Relaxed structures: Bi2Sb4Se3Te6

In Bi2Sb4Se3Te6, one Bi atom in 6 (next to 6 Te) was replaced by Mg, Ti or Pb. All runs used one cell of 45 atoms, in which the atoms and the lattice relaxed.

Bi2Sb4Se3Te6 (P3m1), relaxed in r2SCAN+D3(BJ):
{"group": "P3m1", "cell": {"a": 4.237, "c": 30.362}, "sites": [["Bi", "1a", 0, 0, 0.3981], ["Bi", "1c", "2/3", "1/3", 0.7332], ["Sb", "1a", 0, 0, 0.5978], ["Sb", "1b", "1/3", "2/3", 0.0653], ["Sb", "1b", "1/3", "2/3", 0.2625], ["Sb", "1c", "2/3", "1/3", 0.9487], ["Se", "1a", 0, 0, 0.0074], ["Se", "1b", "1/3", "2/3", 0.4479], ["Se", "1c", "2/3", "1/3", 0.1127], ["Te", "1a", 0, 0, 0.2064], ["Te", "1a", 0, 0, 0.7924], ["Te", "1b", "1/3", "2/3", 0.6642], ["Te", "1b", "1/3", "2/3", 0.8922], ["Te", "1c", "2/3", "1/3", 0.3292], ["Te", "1c", "2/3", "1/3", 0.542]]}

Bi2Sb4Se3Te6 (P3m1), relaxed in rVV10:
{"group": "P3m1", "cell": {"a": 4.339, "c": 30.114}, "sites": [["Bi", "1a", 0, 0, 0.3999], ["Bi", "1c", "2/3", "1/3", 0.7343], ["Sb", "1a", 0, 0, 0.5954], ["Sb", "1b", "1/3", "2/3", 0.0674], ["Sb", "1b", "1/3", "2/3", 0.2607], ["Sb", "1c", "2/3", "1/3", 0.9471], ["Se", "1a", 0, 0, 0.0079], ["Se", "1b", "1/3", "2/3", 0.4511], ["Se", "1c", "2/3", "1/3", 0.1162], ["Te", "1a", 0, 0, 0.2034], ["Te", "1a", 0, 0, 0.7949], ["Te", "1b", "1/3", "2/3", 0.6641], ["Te", "1b", "1/3", "2/3", 0.8894], ["Te", "1c", "2/3", "1/3", 0.3298], ["Te", "1c", "2/3", "1/3", 0.5382]]}

Bi2Sb4Se3Te6 (P3m1), relaxed in r2SCAN+rVV10:
{"group": "P3m1", "cell": {"a": 4.24, "c": 30.371}, "sites": [["Bi", "1a", 0, 0, 0.6018], ["Bi", "1c", "2/3", "1/3", 0.2668], ["Sb", "1a", 0, 0, 0.4022], ["Sb", "1b", "1/3", "2/3", 0.7375], ["Sb", "1b", "1/3", "2/3", 0.9346], ["Sb", "1c", "2/3", "1/3", 0.0513], ["Se", "1a", 0, 0, 0.9926], ["Se", "1b", "1/3", "2/3", 0.552], ["Se", "1c", "2/3", "1/3", 0.8872], ["Te", "1a", 0, 0, 0.2075], ["Te", "1a", 0, 0, 0.7937], ["Te", "1b", "1/3", "2/3", 0.1079], ["Te", "1b", "1/3", "2/3", 0.3358], ["Te", "1c", "2/3", "1/3", 0.4581], ["Te", "1c", "2/3", "1/3", 0.6708]]}

Mg substituting for Bi (next to 6 Te) in Bi2Sb4Se3Te6 (P3m1), 1 in 6, relaxed in r2SCAN+D3(BJ):
{"group": "P31m", "cell": {"a": 7.293, "c": 30.375}, "sites": [["Bi", "2b", "1/3", "2/3", 0.2634], ["Bi", "3c", 0, 0.6666, 0.6014], ["Mg", "1a", 0, 0, 0.2703], ["Sb", "1a", 0, 0, 0.0523], ["Sb", "2b", "1/3", "2/3", 0.0525], ["Sb", "3c", 0, 0.3331, 0.9349], ["Sb", "3c", 0, 0.3332, 0.7379], ["Sb", "3c", 0, 0.666, 0.3998], ["Se", "1a", 0, 0, 0.8868], ["Se", "2b", "1/3", "2/3", 0.8869], ["Se", "3c", 0, 0.3336, 0.551], ["Se", "3c", 0, 0.6675, 0.9928], ["Te", "1a", 0, 0, 0.4563], ["Te", "1a", 0, 0, 0.6707], ["Te", "2b", "1/3", "2/3", 0.4569], ["Te", "2b", "1/3", "2/3", 0.6707], ["Te", "3c", 0, 0.3214, 0.3353], ["Te", "3c", 0, 0.3344, 0.1091], ["Te", "3c", 0, 0.6666, 0.7943], ["Te", "3c", 0, 0.6862, 0.2112]]}

Mg substituting for Bi (next to 6 Te) in Bi2Sb4Se3Te6 (P3m1), 1 in 6, relaxed in rVV10:
{"group": "P31m", "cell": {"a": 7.471, "c": 30.126}, "sites": [["Bi", "2b", "1/3", "2/3", 0.2625], ["Bi", "3c", 0, 0.6666, 0.5995], ["Mg", "1a", 0, 0, 0.2686], ["Sb", "1a", 0, 0, 0.0546], ["Sb", "2b", "1/3", "2/3", 0.0548], ["Sb", "3c", 0, 0.333, 0.9335], ["Sb", "3c", 0, 0.3332, 0.7396], ["Sb", "3c", 0, 0.6654, 0.4016], ["Se", "1a", 0, 0, 0.8838], ["Se", "2b", "1/3", "2/3", 0.8839], ["Se", "3c", 0, 0.3334, 0.5475], ["Se", "3c", 0, 0.6678, 0.9928], ["Te", "1a", 0, 0, 0.4592], ["Te", "1a", 0, 0, 0.67], ["Te", "2b", "1/3", "2/3", 0.4598], ["Te", "2b", "1/3", "2/3", 0.67], ["Te", "3c", 0, 0.3203, 0.3344], ["Te", "3c", 0, 0.3349, 0.1125], ["Te", "3c", 0, 0.6665, 0.7971], ["Te", "3c", 0, 0.6872, 0.2087]]}

Mg substituting for Bi (next to 6 Te) in Bi2Sb4Se3Te6 (P3m1), 1 in 6, relaxed in r2SCAN+rVV10:
{"group": "P31m", "cell": {"a": 7.297, "c": 30.407}, "sites": [["Bi", "2b", "1/3", "2/3", 0.2635], ["Bi", "3c", 0, 0.6666, 0.6013], ["Mg", "1a", 0, 0, 0.2702], ["Sb", "1a", 0, 0, 0.0524], ["Sb", "2b", "1/3", "2/3", 0.0525], ["Sb", "3c", 0, 0.3331, 0.9349], ["Sb", "3c", 0, 0.3332, 0.7377], ["Sb", "3c", 0, 0.666, 0.3999], ["Se", "1a", 0, 0, 0.8867], ["Se", "2b", "1/3", "2/3", 0.8868], ["Se", "3c", 0, 0.3336, 0.5508], ["Se", "3c", 0, 0.6674, 0.9928], ["Te", "1a", 0, 0, 0.4565], ["Te", "1a", 0, 0, 0.6706], ["Te", "2b", "1/3", "2/3", 0.4571], ["Te", "2b", "1/3", "2/3", 0.6705], ["Te", "3c", 0, 0.3216, 0.3354], ["Te", "3c", 0, 0.3343, 0.1093], ["Te", "3c", 0, 0.6666, 0.7942], ["Te", "3c", 0, 0.6858, 0.2111]]}

Ti substituting for Bi (next to 6 Te) in Bi2Sb4Se3Te6 (P3m1), 1 in 6, spin-polarized, relaxed in r2SCAN+D3(BJ):
{"group": "P31m", "cell": {"a": 7.313, "c": 30.21}, "sites": [["Bi", "2b", "1/3", "2/3", 0.2645], ["Bi", "3c", 0, 0.6666, 0.6007], ["Sb", "1a", 0, 0, 0.0532], ["Sb", "2b", "1/3", "2/3", 0.053], ["Sb", "3c", 0, 0.3332, 0.7374], ["Sb", "3c", 0, 0.3333, 0.9355], ["Sb", "3c", 0, 0.667, 0.3997], ["Se", "1a", 0, 0, 0.8874], ["Se", "2b", "1/3", "2/3", 0.8874], ["Se", "3c", 0, 0.3333, 0.5503], ["Se", "3c", 0, 0.6675, 0.9935], ["Te", "1a", 0, 0, 0.4558], ["Te", "1a", 0, 0, 0.6699], ["Te", "2b", "1/3", "2/3", 0.4562], ["Te", "2b", "1/3", "2/3", 0.6699], ["Te", "3c", 0, 0.3137, 0.3314], ["Te", "3c", 0, 0.335, 0.1098], ["Te", "3c", 0, 0.6666, 0.7939], ["Te", "3c", 0, 0.7004, 0.2137], ["Ti", "1a", 0, 0, 0.2736]]}

Ti substituting for Bi (next to 6 Te) in Bi2Sb4Se3Te6 (P3m1), 1 in 6, spin-polarized, relaxed in rVV10:
{"group": "P31m", "cell": {"a": 7.491, "c": 29.96}, "sites": [["Bi", "2b", "1/3", "2/3", 0.2638], ["Bi", "3c", 0, 0.6665, 0.5989], ["Sb", "1a", 0, 0, 0.0549], ["Sb", "2b", "1/3", "2/3", 0.0544], ["Sb", "3c", 0, 0.3331, 0.7392], ["Sb", "3c", 0, 0.3334, 0.9334], ["Sb", "3c", 0, 0.6667, 0.4024], ["Se", "1a", 0, 0, 0.8838], ["Se", "2b", "1/3", "2/3", 0.8839], ["Se", "3c", 0, 0.3334, 0.5469], ["Se", "3c", 0, 0.6676, 0.9928], ["Te", "1a", 0, 0, 0.4597], ["Te", "1a", 0, 0, 0.6691], ["Te", "2b", "1/3", "2/3", 0.46], ["Te", "2b", "1/3", "2/3", 0.669], ["Te", "3c", 0, 0.3106, 0.331], ["Te", "3c", 0, 0.3358, 0.1122], ["Te", "3c", 0, 0.6667, 0.7969], ["Te", "3c", 0, 0.7034, 0.2121], ["Ti", "1a", 0, 0, 0.2725]]}

Ti substituting for Bi (next to 6 Te) in Bi2Sb4Se3Te6 (P3m1), 1 in 6, spin-polarized, relaxed in r2SCAN+rVV10:
{"group": "P31m", "cell": {"a": 7.319, "c": 30.225}, "sites": [["Bi", "2b", "1/3", "2/3", 0.2646], ["Bi", "3c", 0, 0.6666, 0.6007], ["Sb", "1a", 0, 0, 0.0532], ["Sb", "2b", "1/3", "2/3", 0.053], ["Sb", "3c", 0, 0.3332, 0.7375], ["Sb", "3c", 0, 0.3333, 0.9354], ["Sb", "3c", 0, 0.667, 0.3998], ["Se", "1a", 0, 0, 0.8873], ["Se", "2b", "1/3", "2/3", 0.8873], ["Se", "3c", 0, 0.3333, 0.5502], ["Se", "3c", 0, 0.6675, 0.9935], ["Te", "1a", 0, 0, 0.456], ["Te", "1a", 0, 0, 0.6699], ["Te", "2b", "1/3", "2/3", 0.4563], ["Te", "2b", "1/3", "2/3", 0.6699], ["Te", "3c", 0, 0.3137, 0.3314], ["Te", "3c", 0, 0.335, 0.1099], ["Te", "3c", 0, 0.6666, 0.794], ["Te", "3c", 0, 0.7004, 0.2137], ["Ti", "1a", 0, 0, 0.2735]]}

Pb substituting for Bi (next to 6 Te) in Bi2Sb4Se3Te6 (P3m1), 1 in 6, relaxed in r2SCAN+D3(BJ):
{"group": "P31m", "cell": {"a": 7.31, "c": 30.528}, "sites": [["Bi", "2b", "1/3", "2/3", 0.2639], ["Bi", "3c", 0, 0.6667, 0.6028], ["Pb", "1a", 0, 0, 0.2667], ["Sb", "1a", 0, 0, 0.0506], ["Sb", "2b", "1/3", "2/3", 0.0505], ["Sb", "3c", 0, 0.3333, 0.9341], ["Sb", "3c", 0, 0.3334, 0.7383], ["Sb", "3c", 0, 0.6669, 0.4023], ["Se", "1a", 0, 0, 0.8863], ["Se", "2b", "1/3", "2/3", 0.8864], ["Se", "3c", 0, 0.3332, 0.5528], ["Se", "3c", 0, 0.6654, 0.9916], ["Te", "1a", 0, 0, 0.4591], ["Te", "1a", 0, 0, 0.6716], ["Te", "2b", "1/3", "2/3", 0.4586], ["Te", "2b", "1/3", "2/3", 0.6717], ["Te", "3c", 0, 0.3321, 0.1069], ["Te", "3c", 0, 0.3371, 0.3388], ["Te", "3c", 0, 0.6601, 0.2062], ["Te", "3c", 0, 0.6666, 0.7943]]}

Pb substituting for Bi (next to 6 Te) in Bi2Sb4Se3Te6 (P3m1), 1 in 6, relaxed in rVV10:
{"group": "P31m", "cell": {"a": 7.489, "c": 30.288}, "sites": [["Bi", "2b", "1/3", "2/3", 0.263], ["Bi", "3c", 0, 0.6667, 0.6008], ["Pb", "1a", 0, 0, 0.2657], ["Sb", "1a", 0, 0, 0.0528], ["Sb", "2b", "1/3", "2/3", 0.0525], ["Sb", "3c", 0, 0.3334, 0.9325], ["Sb", "3c", 0, 0.3335, 0.7399], ["Sb", "3c", 0, 0.6665, 0.4042], ["Se", "1a", 0, 0, 0.8833], ["Se", "2b", "1/3", "2/3", 0.8834], ["Se", "3c", 0, 0.3331, 0.5493], ["Se", "3c", 0, 0.665, 0.9915], ["Te", "1a", 0, 0, 0.4622], ["Te", "1a", 0, 0, 0.6709], ["Te", "2b", "1/3", "2/3", 0.4618], ["Te", "2b", "1/3", "2/3", 0.671], ["Te", "3c", 0, 0.332, 0.11], ["Te", "3c", 0, 0.3376, 0.3383], ["Te", "3c", 0, 0.6614, 0.2038], ["Te", "3c", 0, 0.6667, 0.7971]]}

Pb substituting for Bi (next to 6 Te) in Bi2Sb4Se3Te6 (P3m1), 1 in 6, relaxed in r2SCAN+rVV10:
{"group": "P31m", "cell": {"a": 7.315, "c": 30.542}, "sites": [["Bi", "2b", "1/3", "2/3", 0.264], ["Bi", "3c", 0, 0.6667, 0.6026], ["Pb", "1a", 0, 0, 0.2667], ["Sb", "1a", 0, 0, 0.0507], ["Sb", "2b", "1/3", "2/3", 0.0506], ["Sb", "3c", 0, 0.3333, 0.9341], ["Sb", "3c", 0, 0.3334, 0.7382], ["Sb", "3c", 0, 0.6668, 0.4023], ["Se", "1a", 0, 0, 0.8863], ["Se", "2b", "1/3", "2/3", 0.8864], ["Se", "3c", 0, 0.3332, 0.5526], ["Se", "3c", 0, 0.6653, 0.9917], ["Te", "1a", 0, 0, 0.4592], ["Te", "1a", 0, 0, 0.6715], ["Te", "2b", "1/3", "2/3", 0.4587], ["Te", "2b", "1/3", "2/3", 0.6716], ["Te", "3c", 0, 0.332, 0.1071], ["Te", "3c", 0, 0.337, 0.3387], ["Te", "3c", 0, 0.6602, 0.2062], ["Te", "3c", 0, 0.6666, 0.7943]]}
